MgPbN2 (R-3m)

MgPbN2 was modelled from MgSnN2 (R-3m; itself made from MgTiN2 by substitution) by replacing Sn by Pb.

The geometry is from PBEsol (VASP, 520 eV cutoff) under symmetry constraints. Single-point runs followed with G0W0@PBE (VASP). Values from the machine-learned potential PET-OMat-S+D3(BJ) follow a separate relaxation.

Computing times, on virtual CPUs of a shared server
Method | k-points | One run
PBEsol (VASP) | 12×12×12 | not given
r2SCAN (GPAW) | 12×12×12 | 8.5 min on 6 CPUs
PBE0@PBE (GPAW) | 6×6×6 | 16 min on 2 CPUs
G0W0@PBE (VASP) | 5×5×5 | not given
PET-OMat-S+D3(BJ) | n/a | under 1 s on 1 CPU
One run is the wall time to compute the 4-atom cell from scratch, at fixed geometry with those k-points, plus any analysis of its bands, orbitals and charges, which differs between methods.

The G0W0@PBE gap is rough, as its k-mesh is coarse. Spin-orbit coupling is left out of the properties listed below, though the crystal holds Pb.

The crystal is trigonal (R-3m). Its primitive cell in JSON:
{"lattice_angstrom": [[-1.6431, 2.8459, 0.0], [1.6431, 2.8459, 0.0], [-1.6431, -0.9486, -5.2845]], "species": ["N", "N", "Mg", "Pb"], "fractional": [[0.7478, 0.5044, 0.7567], [0.2522, 0.4956, 0.2433], [0.0, 0.0, 0.0], [0.5, 0.0, 0.5]]}

Band gap (eV): PBEsol gives 0.20, G0W0@PBE gives 0.61
Formation energy (eV/atom): PBEsol gives 0.106, PET-OMat-S+D3(BJ) gives 0.057
Volume per atom (Å³): PBEsol gives 12.36, PET-OMat-S+D3(BJ) gives 12.41
Bulk modulus (GPa): PBEsol gives 141, PET-OMat-S+D3(BJ) gives 139
Shear modulus (GPa): PBEsol gives 94, PET-OMat-S+D3(BJ) gives 92

The hybrid PBE0@PBE in the program GPAW disagrees on the band gap, giving 1.54 eV.

At 0 K, PBEsol finds no imaginary vibration at the zone centre. In PBEsol it is unstable against its elements.